Relaxed structures: Al5Ga3N8

A uniaxial stress strained Al5Ga3N8 along [100]. Positive strain is tensile. Indices refer to the conventional cell of the ordered crystal (C222). On the cubic axes of the simpler crystal in which Al and Ga aren't told apart, [100] is of the type <110>. The atoms and the rest of the lattice relaxed, so that the only stress is the imposed one.

Al5Ga3N8 (C222), relaxed in HSE06 (VASP):
{"group": "C222", "cell": {"a": 5.8, "b": 8.217, "c": 5.801}, "sites": [["Al", "2a", 0, 0, 0], ["Al", "2c", 0, 0.5, 0.5], ["Al", "2d", 0, 0, 0.5], ["Al", "4k", 0.25, 0.25, 0.2516], ["Ga", "2b", 0, 0.5, 0], ["Ga", "4k", 0.25, 0.25, 0.7489], ["N", "4g", 0, 0.2452, 0], ["N", "4h", 0, 0.2513, 0.5], ["N", "8l", 0.2467, 0.006, 0.2542]]}

Al5Ga3N8 (C222), -1.5% uniaxial strain along [100], relaxed in HSE06 (VASP):
{"group": "C222", "cell": {"a": 5.713, "b": 8.28, "c": 5.792}, "sites": [["Al", "2a", 0, 0, 0], ["Al", "2c", 0, 0.5, 0.5], ["Al", "2d", 0, 0, 0.5], ["Al", "4k", 0.25, 0.25, 0.2515], ["Ga", "2b", 0, 0.5, 0], ["Ga", "4k", 0.25, 0.25, 0.7489], ["N", "4g", 0, 0.2447, 0], ["N", "4h", 0, 0.2511, 0.5], ["N", "8l", 0.247, 0.0062, 0.2543]]}

Al5Ga3N8 (C222), -1.5% uniaxial strain along [100], relaxed in PBEsol (VASP):
{"group": "C222", "cell": {"a": 5.73, "b": 8.302, "c": 5.81}, "sites": [["Al", "2a", 0, 0, 0], ["Al", "2c", 0, 0.5, 0.5], ["Al", "2d", 0, 0, 0.5], ["Al", "4k", 0.25, 0.25, 0.2513], ["Ga", "2b", 0, 0.5, 0], ["Ga", "4k", 0.25, 0.25, 0.749], ["N", "4g", 0, 0.2448, 0], ["N", "4h", 0, 0.251, 0.5], ["N", "8l", 0.247, 0.0061, 0.2542]]}

Al5Ga3N8 (C222), -1.5% uniaxial strain along [100], relaxed in r2SCAN (VASP):
{"group": "C222", "cell": {"a": 5.723, "b": 8.29, "c": 5.801}, "sites": [["Al", "2a", 0, 0, 0], ["Al", "2c", 0, 0.5, 0.5], ["Al", "2d", 0, 0, 0.5], ["Al", "4k", 0.25, 0.25, 0.2516], ["Ga", "2b", 0, 0.5, 0], ["Ga", "4k", 0.25, 0.25, 0.749], ["N", "4g", 0, 0.2446, 0], ["N", "4h", 0, 0.2512, 0.5], ["N", "8l", 0.2468, 0.0064, 0.2545]]}

Al5Ga3N8 (C222), -0.75% uniaxial strain along [100], relaxed in HSE06 (VASP):
{"group": "C222", "cell": {"a": 5.757, "b": 8.249, "c": 5.797}, "sites": [["Al", "2a", 0, 0, 0], ["Al", "2c", 0, 0.5, 0.5], ["Al", "2d", 0, 0, 0.5], ["Al", "4k", 0.25, 0.25, 0.2515], ["Ga", "2b", 0, 0.5, 0], ["Ga", "4k", 0.25, 0.25, 0.7489], ["N", "4g", 0, 0.245, 0], ["N", "4h", 0, 0.2512, 0.5], ["N", "8l", 0.2469, 0.0061, 0.2542]]}

Al5Ga3N8 (C222), -0.75% uniaxial strain along [100], relaxed in PBEsol (VASP):
{"group": "C222", "cell": {"a": 5.774, "b": 8.272, "c": 5.814}, "sites": [["Al", "2a", 0, 0, 0], ["Al", "2c", 0, 0.5, 0.5], ["Al", "2d", 0, 0, 0.5], ["Al", "4k", 0.25, 0.25, 0.2513], ["Ga", "2b", 0, 0.5, 0], ["Ga", "4k", 0.25, 0.25, 0.749], ["N", "4g", 0, 0.245, 0], ["N", "4h", 0, 0.2511, 0.5], ["N", "8l", 0.2468, 0.006, 0.2542]]}

Al5Ga3N8 (C222), -0.75% uniaxial strain along [100], relaxed in r2SCAN (VASP):
{"group": "C222", "cell": {"a": 5.766, "b": 8.259, "c": 5.806}, "sites": [["Al", "2a", 0, 0, 0], ["Al", "2c", 0, 0.5, 0.5], ["Al", "2d", 0, 0, 0.5], ["Al", "4k", 0.25, 0.25, 0.2516], ["Ga", "2b", 0, 0.5, 0], ["Ga", "4k", 0.25, 0.25, 0.749], ["N", "4g", 0, 0.2448, 0], ["N", "4h", 0, 0.2512, 0.5], ["N", "8l", 0.2467, 0.0063, 0.2545]]}

Al5Ga3N8 (C222), +0.75% uniaxial strain along [100], relaxed in HSE06 (VASP):
{"group": "C222", "cell": {"a": 5.844, "b": 8.186, "c": 5.807}, "sites": [["Al", "2a", 0, 0, 0], ["Al", "2c", 0, 0.5, 0.5], ["Al", "2d", 0, 0, 0.5], ["Al", "4k", 0.25, 0.25, 0.2516], ["Ga", "2b", 0, 0.5, 0], ["Ga", "4k", 0.25, 0.25, 0.7488], ["N", "4g", 0, 0.2454, 0], ["N", "4h", 0, 0.2514, 0.5], ["N", "8l", 0.2466, 0.0059, 0.2542]]}

Al5Ga3N8 (C222), +0.75% uniaxial strain along [100], relaxed in PBEsol (VASP):
{"group": "C222", "cell": {"a": 5.861, "b": 8.213, "c": 5.824}, "sites": [["Al", "2a", 0, 0, 0], ["Al", "2c", 0, 0.5, 0.5], ["Al", "2d", 0, 0, 0.5], ["Al", "4k", 0.25, 0.25, 0.2514], ["Ga", "2b", 0, 0.5, 0], ["Ga", "4k", 0.25, 0.25, 0.7489], ["N", "4g", 0, 0.2456, 0], ["N", "4h", 0, 0.2513, 0.5], ["N", "8l", 0.2464, 0.0057, 0.2542]]}

Al5Ga3N8 (C222), +0.75% uniaxial strain along [100], relaxed in r2SCAN (VASP):
{"group": "C222", "cell": {"a": 5.853, "b": 8.199, "c": 5.817}, "sites": [["Al", "2a", 0, 0, 0], ["Al", "2c", 0, 0.5, 0.5], ["Al", "2d", 0, 0, 0.5], ["Al", "4k", 0.25, 0.25, 0.2517], ["Ga", "2b", 0, 0.5, 0], ["Ga", "4k", 0.25, 0.25, 0.7489], ["N", "4g", 0, 0.2453, 0], ["N", "4h", 0, 0.2514, 0.5], ["N", "8l", 0.2463, 0.006, 0.2544]]}

Al5Ga3N8 (C222), +1.5% uniaxial strain along [100], relaxed in HSE06 (VASP):
{"group": "C222", "cell": {"a": 5.887, "b": 8.156, "c": 5.813}, "sites": [["Al", "2a", 0, 0, 0], ["Al", "2c", 0, 0.5, 0.5], ["Al", "2d", 0, 0, 0.5], ["Al", "4k", 0.25, 0.25, 0.2517], ["Ga", "2b", 0, 0.5, 0], ["Ga", "4k", 0.25, 0.25, 0.7488], ["N", "4g", 0, 0.2457, 0], ["N", "4h", 0, 0.2515, 0.5], ["N", "8l", 0.2464, 0.0057, 0.2542]]}

Al5Ga3N8 (C222), +1.5% uniaxial strain along [100], relaxed in PBEsol (VASP):
{"group": "C222", "cell": {"a": 5.905, "b": 8.183, "c": 5.829}, "sites": [["Al", "2a", 0, 0, 0], ["Al", "2c", 0, 0.5, 0.5], ["Al", "2d", 0, 0, 0.5], ["Al", "4k", 0.25, 0.25, 0.2515], ["Ga", "2b", 0, 0.5, 0], ["Ga", "4k", 0.25, 0.25, 0.7488], ["N", "4g", 0, 0.2458, 0], ["N", "4h", 0, 0.2514, 0.5], ["N", "8l", 0.2462, 0.0056, 0.2542]]}

Al5Ga3N8 (C222), +1.5% uniaxial strain along [100], relaxed in r2SCAN (VASP):
{"group": "C222", "cell": {"a": 5.897, "b": 8.169, "c": 5.823}, "sites": [["Al", "2a", 0, 0, 0], ["Al", "2c", 0, 0.5, 0.5], ["Al", "2d", 0, 0, 0.5], ["Al", "4k", 0.25, 0.25, 0.2517], ["Ga", "2b", 0, 0.5, 0], ["Ga", "4k", 0.25, 0.25, 0.7489], ["N", "4g", 0, 0.2455, 0], ["N", "4h", 0, 0.2515, 0.5], ["N", "8l", 0.2462, 0.0059, 0.2544]]}

Al5Ga3N8 (C222), +1.5% uniaxial strain along [100], other dimensions held, relaxed in HSE06 (VASP):
{"group": "C222", "cell": {"a": 5.887, "b": 8.217, "c": 5.801}, "sites": [["Al", "2a", 0, 0, 0], ["Al", "2c", 0, 0.5, 0.5], ["Al", "2d", 0, 0, 0.5], ["Al", "4k", 0.25, 0.25, 0.2516], ["Ga", "2b", 0, 0.5, 0], ["Ga", "4k", 0.25, 0.25, 0.7489], ["N", "4g", 0, 0.2455, 0], ["N", "4h", 0, 0.2515, 0.5], ["N", "8l", 0.2465, 0.0059, 0.2541]]}

Al5Ga3N8 (C222), +1.5% uniaxial strain along [100], other dimensions held, relaxed in PBEsol (VASP):
{"group": "C222", "cell": {"a": 5.905, "b": 8.242, "c": 5.819}, "sites": [["Al", "2a", 0, 0, 0], ["Al", "2c", 0, 0.5, 0.5], ["Al", "2d", 0, 0, 0.5], ["Al", "4k", 0.25, 0.25, 0.2514], ["Ga", "2b", 0, 0.5, 0], ["Ga", "4k", 0.25, 0.25, 0.7489], ["N", "4g", 0, 0.2457, 0], ["N", "4h", 0, 0.2514, 0.5], ["N", "8l", 0.2463, 0.0057, 0.2542]]}

Al5Ga3N8 (C222), +1.5% uniaxial strain along [100], other dimensions held, relaxed in r2SCAN (VASP):
{"group": "C222", "cell": {"a": 5.897, "b": 8.229, "c": 5.811}, "sites": [["Al", "2a", 0, 0, 0], ["Al", "2c", 0, 0.5, 0.5], ["Al", "2d", 0, 0, 0.5], ["Al", "4k", 0.25, 0.25, 0.2516], ["Ga", "2b", 0, 0.5, 0], ["Ga", "4k", 0.25, 0.25, 0.7489], ["N", "4g", 0, 0.2453, 0], ["N", "4h", 0, 0.2515, 0.5], ["N", "8l", 0.2462, 0.0061, 0.2544]]}
